Relaxed structures: RhAuCuZn

Films of RhAuCuZn with (110) faces were cut to different thicknesses. Each has the bulk's composition, and bare surfaces. The in-plane lattice was held at the bulk's, and all atoms relaxed.

RhAuCuZn (F-43m), relaxed in r2SCAN+D3(BJ)+SOC:
{"group": "F-43m", "cell": {"a": 6.006}, "sites": [["Au", "4b", 0, 0, 0.5], ["Cu", "4c", 0.25, 0.25, 0.25], ["Rh", "4a", 0, 0, 0], ["Zn", "4d", 0.25, 0.25, 0.75]]}

The (110) surface of RhAuCuZn (F-43m), 4.3 Å film, relaxed in r2SCAN:
8
Lattice="6.0472 0 0 0 4.276 0 0 0 15.1271" pbc="T T F"
Zn 1.666 0 6.351
Cu 4.401 0 6.411
Au 6.021 2.138 6.421
Rh 3.03 2.138 6.822
Rh 0.006 0 8.306
Au 2.997 0 8.706
Cu 1.378 2.138 8.716
Zn 4.69 2.138 8.776

The (110) surface of RhAuCuZn (F-43m), 4.3 Å film, relaxed in PBEsol:
8
Lattice="6.0162 0 0 0 4.2541 0 0 0 15.1271" pbc="T T F"
Zn 1.653 0 6.338
Cu 4.381 0 6.413
Au 5.984 2.127 6.444
Rh 3.023 2.127 6.825
Rh 0.014 0 8.302
Au 2.976 0 8.683
Cu 1.373 2.127 8.714
Zn 4.661 2.127 8.789

The (110) surface of RhAuCuZn (F-43m), 4.3 Å film, relaxed in r2SCAN+D3(BJ)+SOC:
8
Lattice="6.0059 0 0 0 4.2468 0 0 0 15.1271" pbc="T T F"
Zn 1.639 0 6.334
Cu 4.384 0 6.397
Au 5.983 2.123 6.436
Rh 3.008 2.123 6.807
Rh 0.005 0 8.32
Au 2.98 0 8.691
Cu 1.381 2.123 8.73
Zn 4.642 2.123 8.793

The (110) surface of RhAuCuZn (F-43m), 6.4 Å film, relaxed in r2SCAN:
12
Lattice="6.0472 0 0 0 4.276 0 0 0 17.2541" pbc="T T F"
Zn 1.578 0 6.413
Cu 4.489 0 6.455
Au 6.046 2.138 6.508
Rh 3.028 2.138 6.588
Au 3.006 0 8.627
Rh 6.03 0 8.627
Cu 1.51 2.138 8.627
Zn 4.527 2.138 8.627
Rh 3.028 2.138 10.666
Au 6.046 2.138 10.746
Zn 1.578 0 10.841
Cu 4.489 0 10.8

The (110) surface of RhAuCuZn (F-43m), 6.4 Å film, relaxed in PBEsol:
12
Lattice="6.0162 0 0 0 4.2541 0 0 0 17.2541" pbc="T T F"
Zn 1.564 0 6.415
Cu 4.467 0 6.466
Au 6.013 2.127 6.519
Rh 3.016 2.127 6.603
Au 2.988 0 8.627
Rh 6.006 0 8.627
Cu 1.498 2.127 8.627
Zn 4.511 2.127 8.627
Rh 3.016 2.127 10.651
Au 6.013 2.127 10.735
Zn 1.564 0 10.839
Cu 4.467 0 10.788

The (110) surface of RhAuCuZn (F-43m), 6.4 Å film, relaxed in r2SCAN+D3(BJ)+SOC:
12
Lattice="6.0059 0 0 0 4.2468 0 0 0 17.2541" pbc="T T F"
Zn 1.56 0 6.405
Cu 4.463 0 6.452
Au 6.005 2.123 6.511
Rh 3.008 2.123 6.586
Au 2.985 0 8.627
Rh 5.991 0 8.627
Cu 1.499 2.123 8.627
Zn 4.499 2.123 8.627
Rh 3.008 2.123 10.668
Au 6.005 2.123 10.743
Zn 1.56 0 10.849
Cu 4.463 0 10.803

The (110) surface of RhAuCuZn (F-43m), 8.5 Å film, relaxed in r2SCAN:
16
Lattice="6.0472 0 0 0 4.276 0 0 0 19.3812" pbc="T T F"
Zn 1.598 0 6.355
Cu 4.471 0 6.406
Au 6.045 2.138 6.533
Rh 3.035 2.138 6.633
Rh 6.032 0 8.502
Au 3.017 0 8.608
Cu 1.522 2.138 8.678
Zn 4.516 2.138 8.702
Zn 1.492 0 10.68
Cu 4.546 0 10.703
Au 6.041 2.138 10.773
Rh 3.008 2.138 10.879
Rh 0.012 0 12.748
Au 3.021 0 12.848
Cu 1.447 2.138 12.976
Zn 4.621 2.138 13.026

The (110) surface of RhAuCuZn (F-43m), 8.5 Å film, relaxed in PBEsol:
16
Lattice="6.0162 0 0 0 4.2541 0 0 0 19.3812" pbc="T T F"
Zn 1.582 0 6.357
Cu 4.452 0 6.412
Au 6.01 2.127 6.559
Rh 3.024 2.127 6.656
Rh 6.003 0 8.504
Au 3.002 0 8.598
Cu 1.511 2.127 8.691
Zn 4.497 2.127 8.72
Zn 1.489 0 10.661
Cu 4.519 0 10.69
Au 6.01 2.127 10.784
Rh 2.995 2.127 10.877
Rh 0.016 0 12.726
Au 3.002 0 12.823
Cu 1.444 2.127 12.969
Zn 4.59 2.127 13.024

The (110) surface of RhAuCuZn (F-43m), 8.5 Å film, relaxed in r2SCAN+D3(BJ)+SOC:
16
Lattice="6.0059 0 0 0 4.2468 0 0 0 19.3812" pbc="T T F"
Zn 1.576 0 6.349
Cu 4.448 0 6.405
Au 6.004 2.123 6.544
Rh 3.014 2.123 6.637
Rh 5.992 0 8.511
Au 2.997 0 8.601
Cu 1.509 2.123 8.685
Zn 4.489 2.123 8.708
Zn 1.486 0 10.673
Cu 4.512 0 10.696
Au 6 2.123 10.78
Rh 2.989 2.123 10.87
Rh 0.011 0 12.744
Au 3.001 0 12.837
Cu 1.446 2.123 12.976
Zn 4.579 2.123 13.032

The (110) surface of RhAuCuZn (F-43m), 10.6 Å film, relaxed in r2SCAN:
20
Lattice="6.0472 0 0 0 4.276 0 0 0 21.5083" pbc="T T F"
Zn 1.599 0 6.382
Cu 4.473 0 6.433
Au 6.046 2.138 6.501
Rh 3.033 2.138 6.605
Rh 6.038 0 8.547
Au 3.015 0 8.643
Cu 1.509 2.138 8.629
Zn 4.534 2.138 8.639
Zn 1.478 0 10.754
Cu 4.56 0 10.754
Rh 3.013 2.138 10.754
Au 6.045 2.138 10.754
Au 3.015 0 12.866
Cu 1.509 2.138 12.879
Zn 4.534 2.138 12.869
Rh 6.038 0 12.961
Rh 3.033 2.138 14.903
Au 6.046 2.138 15.008
Zn 1.599 0 15.126
Cu 4.473 0 15.076

The (110) surface of RhAuCuZn (F-43m), 10.6 Å film, relaxed in PBEsol:
20
Lattice="6.0162 0 0 0 4.2541 0 0 0 21.5083" pbc="T T F"
Zn 1.583 0 6.394
Cu 4.454 0 6.45
Au 6.011 2.127 6.527
Rh 3.023 2.127 6.63
Au 2.998 0 8.646
Rh 6.01 0 8.56
Cu 1.5 2.127 8.64
Zn 4.513 2.127 8.657
Zn 1.474 0 10.754
Cu 4.532 0 10.754
Au 0 2.127 10.754
Rh 2.996 2.127 10.754
Au 2.998 0 12.862
Rh 6.01 0 12.948
Cu 1.5 2.127 12.869
Zn 4.513 2.127 12.851
Rh 3.023 2.127 14.878
Au 6.011 2.127 14.981
Zn 1.583 0 15.114
Cu 4.454 0 15.058

The (110) surface of RhAuCuZn (F-43m), 10.6 Å film, relaxed in r2SCAN+D3(BJ)+SOC:
20
Lattice="6.0059 0 0 0 4.2468 0 0 0 21.5083" pbc="T T F"
Zn 1.576 0 6.386
Cu 4.451 0 6.441
Au 6.005 2.123 6.518
Rh 3.013 2.123 6.613
Au 2.994 0 8.643
Rh 5.998 0 8.566
Cu 1.499 2.123 8.639
Zn 4.503 2.123 8.65
Zn 1.475 0 10.754
Cu 4.522 0 10.754
Rh 2.993 2.123 10.754
Au 6.005 2.123 10.754
Au 2.994 0 12.865
Rh 5.998 0 12.943
Cu 1.499 2.123 12.869
Zn 4.503 2.123 12.858
Rh 3.013 2.123 14.895
Au 6.005 2.123 14.99
Zn 1.576 0 15.122
Cu 4.451 0 15.067
